Cd3Be5Te8 (R3m)

Cd3Be5Te8 was built from Cd3Zn5Te8 (R3m; itself made from ZnTe by substitution) by replacing Zn by Be.

How was it computed?
VASP relaxed the cell in r2SCAN, with PBE PAW potentials (Be, Cd, Te), a 450 eV cutoff, Gaussian smearing of 0.02 eV. That geometry also served for the hybrid HSE06 (VASP).

Computing times, on virtual CPUs of a shared Intel Xeon server
Method | k-points | One run
r2SCAN (VASP) | 7×7×7 | 3.4 min on 16 CPUs
HSE06 (VASP) | 4×4×4 | 30 min on 16 CPUs
One run is the wall time to compute the 16-atom cell from scratch, at fixed geometry with those k-points, plus any analysis of its bands, orbitals and charges, which differs between methods.

Spin-orbit coupling is left out of the properties listed below, though the crystal holds Te.

Where are the atoms?
The crystal is trigonal (R3m). Its primitive cell in POSCAR format:
Cd3Be5Te8
1.0
-4.2135 0 0
2.1068 -3.649 0
2.1068 1.2163 28.2336
Be Cd Te
5 3 8
Direct
0.3722 0.6861 0.0584
0.1147 0.0573 0.172
0.6198 0.8099 0.4297
0.8877 0.9438 0.8315
0.6299 0.3149 0.9448
0.8651 0.4326 0.2977
0.3701 0.1851 0.5552
0.1332 0.5666 0.6998
0.057 0.0285 0.0854
0.7991 0.3995 0.1986
0.5624 0.7812 0.3436
0.304 0.152 0.456
0.0676 0.5338 0.6014
0.8304 0.9152 0.7456
0.5722 0.2861 0.8584
0.3146 0.6573 0.9719

What is known of its stability?
At 0 K, the machine-learned potential PET-MAD-S 1.6 finds no imaginary vibration in a supercell of 64 atoms.

What does the calculation predict?
Band gap (eV): r2SCAN gives 1.64, HSE06 gives 2.01
Formation energy (eV/atom): r2SCAN gives −0.415
Volume per atom (Å³): r2SCAN gives 27.13

In r2SCAN the valence edge is mainly Te p. PBEsol in the program VASP disagrees on the formation energy, giving −0.277 eV/atom. The hybrid DD-r2SCANH in the program VASP has no result, as it needs a permittivity, and no sound one was reached.